Relaxed structures: InSb2S4F

In a sheet of InSb2S4F, one Sb atom in 8 (5-fold site) was replaced by Mg, Ge or As. All runs used one cell of 32 atoms, in which the atoms and the in-plane lattice relaxed.

A sheet of InSb2S4F, relaxed in HSE06:
32
Lattice="7.6735 0 0 -3.8367 16.7208 0 0 0 16.5318" pbc="T T F"
S 1.918 1.843 5.784
S 5.755 1.843 5.784
S 0 15.729 6.402
S 3.837 15.729 6.402
Sb 0 3.471 6.573
Sb 3.837 3.471 6.573
S -1.918 12.181 6.649
S 1.918 12.181 6.649
Sb 1.918 0.097 7.675
Sb 5.755 0.097 7.675
In 0 13.48 7.678
In 3.837 13.48 7.678
S 1.918 5.258 7.776
S 5.755 5.258 7.776
F 0 9.705 7.979
F 3.837 9.705 7.979
F -1.918 14.731 8.552
F 1.918 14.731 8.552
S 0 2.457 8.756
S 3.837 2.457 8.756
Sb 0 7.618 8.857
Sb 3.837 7.618 8.857
In -1.918 10.956 8.854
In 1.918 10.956 8.854
S 0 12.255 9.883
S 3.837 12.255 9.883
Sb 1.918 4.245 9.959
Sb 5.755 4.245 9.959
S -1.918 8.707 10.13
S 1.918 8.707 10.13
S 0 5.872 10.748
S 3.837 5.872 10.748

A sheet of InSb2S4F, relaxed in PBEsol:
32
Lattice="7.6425 0 0 -3.8212 16.4195 0 0 0 16.5318" pbc="T T F"
S 1.911 1.855 5.707
S 5.732 1.855 5.707
S 0 15.448 6.339
S 3.821 15.448 6.339
Sb 0 3.457 6.556
Sb 3.821 3.457 6.556
S -1.911 11.936 6.639
S 1.911 11.936 6.639
Sb 1.911 0.13 7.64
Sb 5.732 0.13 7.64
In 0 13.248 7.669
In 3.821 13.248 7.669
S 1.911 5.214 7.808
S 5.732 5.214 7.808
F 0 9.498 7.956
F 3.821 9.498 7.956
F -1.911 14.497 8.576
F 1.911 14.497 8.576
S 0 2.362 8.724
S 3.821 2.362 8.724
Sb 0 7.447 8.892
Sb 3.821 7.447 8.892
In -1.911 10.748 8.863
In 1.911 10.748 8.863
S 0 12.059 9.893
S 3.821 12.059 9.893
Sb 1.911 4.12 9.975
Sb 5.732 4.12 9.975
S -1.911 8.548 10.193
S 1.911 8.548 10.193
S 0 5.721 10.825
S 3.821 5.721 10.825

A sheet of InSb2S4F, relaxed in r2SCAN:
32
Lattice="7.6674 0 0 -3.8337 16.7807 0 0 0 16.5318" pbc="T T F"
S 1.917 1.847 5.766
S 5.751 1.847 5.766
S 0 15.763 6.361
S 3.834 15.763 6.361
Sb 0 3.498 6.563
Sb 3.834 3.498 6.563
S -1.917 12.212 6.633
S 1.917 12.212 6.633
Sb 1.917 0.079 7.643
Sb 5.751 0.079 7.643
In 0 13.523 7.678
In 3.834 13.523 7.678
S 1.917 5.273 7.777
S 5.751 5.273 7.777
F 0 9.774 8.009
F 3.834 9.774 8.009
F -1.917 14.75 8.523
F 1.917 14.75 8.523
S 0 2.47 8.755
S 3.834 2.47 8.755
Sb 0 7.664 8.888
Sb 3.834 7.664 8.888
In -1.917 11 8.854
In 1.917 11 8.854
S 0 12.312 9.899
S 3.834 12.312 9.899
Sb 1.917 4.245 9.969
Sb 5.751 4.245 9.969
S -1.917 8.76 10.171
S 1.917 8.76 10.171
S 0 5.896 10.766
S 3.834 5.896 10.766

A sheet of InSb2S4F, relaxed in r2SCAN+D3(BJ)-ATM:
32
Lattice="7.6408 0 0 -3.8204 16.7162 0 0 0 16.5318" pbc="T T F"
S 1.91 1.839 5.772
S 5.731 1.839 5.772
S 0 15.709 6.376
S 3.82 15.709 6.376
Sb 0 3.49 6.558
Sb 3.82 3.49 6.558
S -1.91 12.174 6.631
S 1.91 12.174 6.631
Sb 1.91 0.086 7.665
Sb 5.731 0.086 7.665
In 0 13.477 7.69
In 3.82 13.477 7.69
S 1.91 5.256 7.784
S 5.731 5.256 7.784
F 0 9.732 7.984
F 3.82 9.732 7.984
F -1.91 14.698 8.548
F 1.91 14.698 8.548
S 0 2.457 8.748
S 3.82 2.457 8.748
In -1.91 10.952 8.842
In 1.91 10.952 8.842
Sb 0 7.627 8.867
Sb 3.82 7.627 8.867
S 0 12.255 9.901
S 3.82 12.255 9.901
Sb 1.91 4.223 9.974
Sb 5.731 4.223 9.974
S -1.91 8.72 10.156
S 1.91 8.72 10.156
S 0 5.874 10.76
S 3.82 5.874 10.76

A sheet of InSb2S4F, relaxed in HISS:
32
Lattice="7.6235 0 0 -3.8117 16.8181 0 0 0 16.5318" pbc="T T F"
S 1.906 1.807 5.865
S 5.718 1.807 5.865
S 0 15.82 6.48
S 3.812 15.82 6.48
Sb 0 3.457 6.587
Sb 3.812 3.457 6.587
S -1.906 12.293 6.663
S 1.906 12.293 6.663
Sb 1.906 0.079 7.732
Sb 5.718 0.079 7.732
In 0 13.56 7.713
In 3.812 13.56 7.713
S 1.906 5.25 7.755
S 5.718 5.25 7.755
F 0 9.795 7.956
F 3.812 9.795 7.956
F -1.906 14.783 8.576
F 1.906 14.783 8.576
S 0 2.51 8.777
S 3.812 2.51 8.777
Sb 0 7.681 8.8
Sb 3.812 7.681 8.8
In -1.906 11.018 8.819
In 1.906 11.018 8.819
Sb 1.906 4.304 9.944
Sb 5.718 4.304 9.944
S 0 12.285 9.869
S 3.812 12.285 9.869
S -1.906 8.759 10.052
S 1.906 8.759 10.052
S 0 5.953 10.667
S 3.812 5.953 10.667

Mg substituting for Sb (5-fold site) in a sheet of InSb2S4F, 1 in 8, spin-polarized, relaxed in HSE06:
32
Lattice="7.6667 0 0 -3.8333 16.2524 0 0 0 16.5318" pbc="T T F"
S 1.867 2.088 5.625
S 5.8 2.088 5.625
S 3.833 15.387 6.131
S 0 15.234 6.253
Sb 3.833 3.449 6.397
S -2.008 11.851 6.707
S 2.008 11.851 6.707
Mg 0 3.297 6.937
Sb 1.821 0.268 7.438
Sb 5.846 0.268 7.438
In 0 13.073 7.492
S 1.728 5.03 7.844
S 5.939 5.03 7.844
In 3.833 13.255 7.828
F 3.833 9.27 7.88
F 0 9.573 8.124
S 3.833 2.352 8.604
F -2.285 14.609 8.6
F 2.285 14.609 8.6
S 0 1.676 8.833
Sb 3.833 7.454 8.853
In -1.842 10.687 8.943
In 1.842 10.687 8.943
Sb 0 7.17 8.979
S 0 12.172 9.856
Sb 1.943 3.946 9.974
Sb 5.723 3.946 9.974
S 3.833 11.848 9.967
S -1.969 8.414 10.198
S 1.969 8.414 10.198
S 3.833 5.425 10.816
S 0 5.59 10.902

Mg substituting for Sb (5-fold site) in a sheet of InSb2S4F, 1 in 8, spin-polarized, relaxed in PBEsol:
32
Lattice="7.6117 0 0 -3.8058 15.8986 0 0 0 16.5318" pbc="T T F"
S 1.827 2.079 5.553
S 5.784 2.079 5.553
S 3.806 15.003 6.098
S 0 14.933 6.219
Sb 3.806 3.441 6.379
S -1.97 11.541 6.698
S 1.97 11.541 6.698
Mg 0 3.288 6.881
Sb 1.837 0.289 7.395
Sb 5.774 0.289 7.395
In 0 12.804 7.55
S 1.757 4.972 7.818
S 5.855 4.972 7.818
In 3.806 12.963 7.767
F 3.806 9.137 7.997
F 0 9.232 8.099
S 3.806 2.217 8.534
F -2.153 14.286 8.572
F 2.153 14.286 8.572
S 0 1.778 8.875
Sb 0 7.085 9.017
Sb 3.806 7.18 8.952
In -1.887 10.43 8.963
In 1.887 10.43 8.963
Sb 1.88 3.795 9.936
Sb 5.732 3.795 9.936
S 0 11.863 9.886
S 3.806 11.709 9.987
S -1.943 8.23 10.308
S 1.943 8.23 10.308
S 3.806 5.308 10.844
S 0 5.382 10.939

Mg substituting for Sb (5-fold site) in a sheet of InSb2S4F, 1 in 8, spin-polarized, relaxed in r2SCAN:
32
Lattice="7.6683 0 0 -3.8342 16.2166 0 0 0 16.5318" pbc="T T F"
S 1.86 2.091 5.595
S 5.808 2.091 5.595
S 3.834 15.329 6.097
S 0 15.194 6.215
Sb 3.834 3.461 6.381
S -1.992 11.803 6.688
S 1.992 11.803 6.688
Mg 0 3.291 6.924
Sb 1.832 0.256 7.408
Sb 5.836 0.256 7.408
In 0 13.057 7.511
S 1.731 5.014 7.845
S 5.937 5.014 7.845
In 3.834 13.213 7.782
F 3.834 9.316 7.963
F 0 9.55 8.15
S 3.834 2.326 8.588
F -2.245 14.546 8.557
F 2.245 14.546 8.557
S 0 1.682 8.838
Sb 3.834 7.443 8.901
In -1.855 10.668 8.949
In 1.855 10.668 8.949
Sb 0 7.178 9.008
S 0 12.155 9.876
Sb 1.936 3.915 9.979
Sb 5.733 3.915 9.979
S 3.834 11.872 9.972
S -1.963 8.411 10.253
S 1.963 8.411 10.253
S 3.834 5.422 10.828
S 0 5.563 10.927

Mg substituting for Sb (5-fold site) in a sheet of InSb2S4F, 1 in 8, spin-polarized, relaxed in r2SCAN+D3(BJ)-ATM:
32
Lattice="7.6321 0 0 -3.816 16.0983 0 0 0 16.5318" pbc="T T F"
S 1.845 2.087 5.578
S 5.787 2.087 5.578
S 3.816 15.206 6.093
S 0 15.091 6.199
Sb 3.816 3.458 6.371
S -1.978 11.705 6.692
S 1.978 11.705 6.692
Mg 0 3.284 6.912
Sb 1.833 0.264 7.393
Sb 5.799 0.264 7.393
In 0 12.97 7.527
S 1.733 4.982 7.846
S 5.899 4.982 7.846
In 3.816 13.118 7.776
F 3.816 9.264 7.993
F 0 9.455 8.149
S 3.816 2.29 8.562
F -2.205 14.439 8.551
F 2.205 14.439 8.551
S 0 1.697 8.842
Sb 3.816 7.36 8.92
Sb 0 7.144 9.012
In -1.859 10.587 8.958
In 1.859 10.587 8.958
S 0 12.064 9.885
Sb 1.916 3.862 9.973
Sb 5.716 3.862 9.973
S 3.816 11.815 9.983
S -1.95 8.346 10.275
S 1.95 8.346 10.275
S 3.816 5.379 10.827
S 0 5.499 10.925

Ge substituting for Sb (5-fold site) in a sheet of InSb2S4F, 1 in 8, spin-polarized, relaxed in HSE06:
32
Lattice="7.6686 0 0 -3.8343 16.82 0 0 0 16.5318" pbc="T T F"
S 1.769 1.93 5.876
S 5.9 1.93 5.876
S 0 15.96 6.306
S 3.834 15.785 6.528
S -1.852 12.304 6.601
S 1.852 12.304 6.601
Sb 3.834 3.689 6.713
Ge 0 3.063 6.828
In 3.834 13.483 7.541
Sb 1.975 0.121 7.701
Sb 5.694 0.121 7.701
S 1.923 5.233 7.763
S 5.745 5.233 7.763
F 0 9.673 7.826
In 0 13.629 7.769
F 3.834 9.864 7.93
F -1.605 14.878 8.613
F 1.605 14.878 8.613
Sb 0 7.717 8.744
S 3.834 2.471 8.785
Sb 3.834 7.57 8.811
In -1.957 11.006 8.774
In 1.957 11.006 8.774
S 0 2.416 8.979
S 3.834 12.393 9.795
S 0 12.169 9.862
Sb 1.893 4.27 9.983
Sb 5.776 4.27 9.983
S -1.908 8.748 10.033
S 1.908 8.748 10.033
S 0 5.915 10.682
S 3.834 5.961 10.722

Ge substituting for Sb (5-fold site) in a sheet of InSb2S4F, 1 in 8, spin-polarized, relaxed in PBEsol:
32
Lattice="7.5977 0 0 -3.7988 16.4106 0 0 0 16.5318" pbc="T T F"
S 1.746 1.992 5.817
S 5.852 1.992 5.817
S 0 15.553 6.246
S 3.799 15.435 6.386
Sb 3.799 3.526 6.626
S -1.85 11.957 6.559
S 1.85 11.957 6.559
Ge 0 3.22 6.931
In 3.799 13.186 7.535
Sb 1.926 0.159 7.653
Sb 5.672 0.159 7.653
In 0 13.316 7.677
S 1.824 5.126 7.811
S 5.774 5.126 7.811
F 0 9.455 7.87
F 3.799 9.498 7.879
F -1.699 14.527 8.582
F 1.699 14.527 8.582
S 3.799 2.358 8.764
Sb 3.799 7.414 8.825
In -1.893 10.731 8.771
In 1.893 10.731 8.771
Sb 0 7.425 8.859
S 0 2.224 8.973
S 3.799 12.082 9.782
S 0 11.991 9.853
Sb 1.888 4.095 10.021
Sb 5.71 4.095 10.021
S -1.916 8.544 10.127
S 1.916 8.544 10.127
S 0 5.738 10.835
S 3.799 5.755 10.782

Ge substituting for Sb (5-fold site) in a sheet of InSb2S4F, 1 in 8, spin-polarized, relaxed in r2SCAN:
32
Lattice="7.6455 0 0 -3.8227 16.8593 0 0 0 16.5318" pbc="T T F"
S 1.765 1.945 5.882
S 5.88 1.945 5.882
S 0 15.969 6.277
S 3.823 15.818 6.472
S -1.865 12.317 6.562
S 1.865 12.317 6.562
Sb 3.823 3.676 6.692
Ge 0 3.115 6.866
In 3.823 13.527 7.557
Sb 1.958 0.095 7.685
Sb 5.688 0.095 7.685
In 0 13.644 7.709
S 1.887 5.234 7.773
S 5.758 5.234 7.773
F 0 9.763 7.878
F 3.823 9.881 7.93
F -1.667 14.865 8.555
F 1.667 14.865 8.555
S 3.823 2.491 8.803
Sb 3.823 7.63 8.831
Sb 0 7.729 8.801
In -1.931 11.035 8.755
In 1.931 11.035 8.755
S 0 2.393 9
S 3.823 12.411 9.799
S 0 12.252 9.852
Sb 1.895 4.268 10.003
Sb 5.75 4.268 10.003
S -1.913 8.799 10.077
S 1.913 8.799 10.077
S 0 5.949 10.719
S 3.823 5.978 10.738

Ge substituting for Sb (5-fold site) in a sheet of InSb2S4F, 1 in 8, spin-polarized, relaxed in r2SCAN+D3(BJ)-ATM:
32
Lattice="7.6078 0 0 -3.8039 16.7401 0 0 0 16.5318" pbc="T T F"
S 1.759 1.955 5.875
S 5.849 1.955 5.875
S 0 15.852 6.275
S 3.804 15.718 6.444
S -1.861 12.221 6.553
S 1.861 12.221 6.553
Sb 3.804 3.644 6.672
Ge 0 3.143 6.884
In 3.804 13.444 7.562
Sb 1.94 0.106 7.681
Sb 5.667 0.106 7.681
In 0 13.552 7.691
S 1.861 5.196 7.792
S 5.747 5.196 7.792
F 0 9.697 7.881
F 3.804 9.787 7.917
F -1.688 14.757 8.551
F 1.688 14.757 8.551
S 3.804 2.465 8.79
Sb 0 7.65 8.819
Sb 3.804 7.58 8.827
In -1.913 10.955 8.751
In 1.913 10.955 8.751
S 0 2.351 8.993
S 0 12.19 9.849
S 3.804 12.32 9.797
Sb 1.889 4.218 10.018
Sb 5.718 4.218 10.018
S -1.907 8.736 10.09
S 1.907 8.736 10.09
S 0 5.9 10.747
S 3.804 5.924 10.743

Ge substituting for Sb (5-fold site) in a sheet of InSb2S4F, 1 in 8, spin-polarized, relaxed in HISS:
32
Lattice="7.6306 0 0 -3.8153 16.9788 0 0 0 16.5318" pbc="T T F"
S 1.767 1.858 5.926
S 5.864 1.858 5.926
S 0 16.099 6.363
S -1.847 12.456 6.64
S 1.847 12.456 6.64
S 3.815 15.91 6.622
Ge 0 2.958 6.788
Sb 3.815 3.784 6.753
In 3.815 13.61 7.591
Sb 1.975 0.092 7.737
Sb 5.656 0.092 7.737
S 1.939 5.277 7.74
S 5.691 5.277 7.74
F 0 9.795 7.803
In 0 13.739 7.823
F 3.815 10.025 7.924
F -1.583 14.98 8.637
F 1.583 14.98 8.637
Sb 0 7.843 8.673
S 3.815 2.557 8.788
Sb 3.815 7.645 8.787
In -1.961 11.116 8.765
In 1.961 11.116 8.765
S 0 2.515 8.968
S 3.815 12.484 9.807
S 0 12.229 9.86
Sb 1.877 4.347 9.955
Sb 5.754 4.347 9.955
S -1.892 8.835 9.962
S 1.892 8.835 9.962
S 0 6.007 10.572
S 3.815 6.057 10.661

As substituting for Sb (5-fold site) in a sheet of InSb2S4F, 1 in 8, relaxed in HSE06:
32
Lattice="7.6787 0 0 -3.8394 16.9123 0 0 0 16.5318" pbc="T T F"
S 1.757 1.839 5.859
S 5.921 1.839 5.859
S 0 16.039 6.341
As 0 3.127 6.578
S 3.839 15.835 6.574
Sb 3.839 3.757 6.713
S -1.855 12.37 6.661
S 1.855 12.37 6.661
In 3.839 13.545 7.604
Sb 1.973 0.104 7.721
Sb 5.706 0.104 7.721
S 1.984 5.322 7.728
S 5.695 5.322 7.728
F 0 9.741 7.847
In 0 13.692 7.834
F 3.839 9.939 7.981
Sb 0 7.792 8.731
F -1.602 14.94 8.653
F 1.602 14.94 8.653
S 0 2.535 8.753
S 3.839 2.504 8.753
Sb 3.839 7.607 8.828
In -1.968 11.066 8.829
In 1.968 11.066 8.829
Sb 1.889 4.312 9.92
Sb 5.789 4.312 9.92
S 0 12.212 9.918
S 3.839 12.452 9.859
S -1.899 8.784 10.051
S 1.899 8.784 10.051
S 0 5.946 10.63
S 3.839 5.969 10.721

As substituting for Sb (5-fold site) in a sheet of InSb2S4F, 1 in 8, relaxed in PBEsol:
32
Lattice="7.6209 0 0 -3.8104 16.4854 0 0 0 16.5318" pbc="T T F"
S 1.768 1.902 5.8
S 5.852 1.902 5.8
S 0 15.609 6.29
S 3.81 15.475 6.44
S -1.853 12.013 6.607
S 1.853 12.013 6.607
As 0 3.209 6.672
Sb 3.81 3.59 6.66
In 3.81 13.229 7.581
Sb 1.939 0.137 7.684
Sb 5.682 0.137 7.684
In 0 13.362 7.736
S 1.914 5.212 7.789
S 5.707 5.212 7.789
F 0 9.501 7.872
F 3.81 9.569 7.919
F -1.686 14.581 8.628
F 1.686 14.581 8.628
S 0 2.365 8.759
S 3.81 2.369 8.751
Sb 3.81 7.432 8.836
Sb 0 7.496 8.829
In -1.912 10.774 8.812
In 1.912 10.774 8.812
S 3.81 12.132 9.83
S 0 12.012 9.895
Sb 1.897 4.157 9.973
Sb 5.724 4.157 9.973
S -1.901 8.57 10.133
S 1.901 8.57 10.133
S 0 5.773 10.784
S 3.81 5.777 10.802

As substituting for Sb (5-fold site) in a sheet of InSb2S4F, 1 in 8, relaxed in r2SCAN:
32
Lattice="7.6651 0 0 -3.8326 16.9323 0 0 0 16.5318" pbc="T T F"
S 1.769 1.843 5.84
S 5.896 1.843 5.84
S 0 16.017 6.308
S 3.833 15.842 6.517
As 0 3.132 6.573
S -1.869 12.362 6.63
S 1.869 12.362 6.63
Sb 3.833 3.771 6.702
In 3.833 13.568 7.618
Sb 1.964 0.074 7.695
Sb 5.701 0.074 7.695
S 1.969 5.338 7.742
S 5.696 5.338 7.742
In 0 13.688 7.777
F 0 9.818 7.909
F 3.833 9.954 7.996
F -1.654 14.916 8.598
F 1.654 14.916 8.598
S 0 2.523 8.749
S 3.833 2.519 8.757
Sb 0 7.812 8.791
In -1.951 11.083 8.825
In 1.951 11.083 8.825
Sb 3.833 7.64 8.86
Sb 1.892 4.308 9.937
Sb 5.773 4.308 9.937
S 0 12.281 9.914
S 3.833 12.47 9.87
S -1.902 8.823 10.107
S 1.902 8.823 10.107
S 0 5.966 10.666
S 3.833 5.973 10.755

As substituting for Sb (5-fold site) in a sheet of InSb2S4F, 1 in 8, relaxed in r2SCAN+D3(BJ)-ATM:
32
Lattice="7.6329 0 0 -3.8164 16.8475 0 0 0 16.5318" pbc="T T F"
S 1.769 1.844 5.852
S 5.864 1.844 5.852
S 0 15.939 6.329
S 3.816 15.778 6.517
As 0 3.137 6.59
S -1.863 12.306 6.617
S 1.863 12.306 6.617
Sb 3.816 3.741 6.695
In 3.816 13.51 7.622
Sb 1.951 0.082 7.719
Sb 5.682 0.082 7.719
S 1.952 5.309 7.756
S 5.681 5.309 7.756
In 0 13.625 7.772
F 0 9.765 7.887
F 3.816 9.891 7.961
F -1.667 14.843 8.614
F 1.667 14.843 8.614
S 0 2.499 8.753
S 3.816 2.499 8.758
Sb 3.816 7.597 8.839
Sb 0 7.754 8.781
In -1.938 11.021 8.803
In 1.938 11.021 8.803
Sb 1.888 4.28 9.95
Sb 5.745 4.28 9.95
S 0 12.223 9.905
S 3.816 12.396 9.862
S -1.897 8.776 10.095
S 1.897 8.776 10.095
S 0 5.94 10.675
S 3.816 5.944 10.753

As substituting for Sb (5-fold site) in a sheet of InSb2S4F, 1 in 8, relaxed in HISS:
32
Lattice="7.6312 0 0 -3.8156 17.0634 0 0 0 16.5318" pbc="T T F"
S 1.741 1.777 5.921
S 5.89 1.777 5.921
S 0 16.178 6.41
As 0 3.071 6.561
Sb 3.816 3.833 6.725
S -1.846 12.518 6.703
S 1.846 12.518 6.703
S 3.816 15.955 6.673
S 1.975 5.345 7.688
S 5.656 5.345 7.688
In 3.816 13.67 7.663
Sb 1.964 0.084 7.765
Sb 5.667 0.084 7.765
F 0 9.863 7.832
In 0 13.801 7.895
F 3.816 10.076 7.967
S 3.816 2.594 8.747
Sb 0 7.902 8.66
F -1.583 15.034 8.688
F 1.583 15.034 8.688
S 0 2.606 8.752
Sb 3.816 7.695 8.789
In -1.96 11.17 8.818
In 1.96 11.17 8.818
Sb 1.872 4.38 9.882
Sb 5.759 4.38 9.882
S 0 12.27 9.924
S 3.816 12.525 9.873
S -1.887 8.864 9.977
S 1.887 8.864 9.977
S 0 6.037 10.516
S 3.816 6.059 10.637
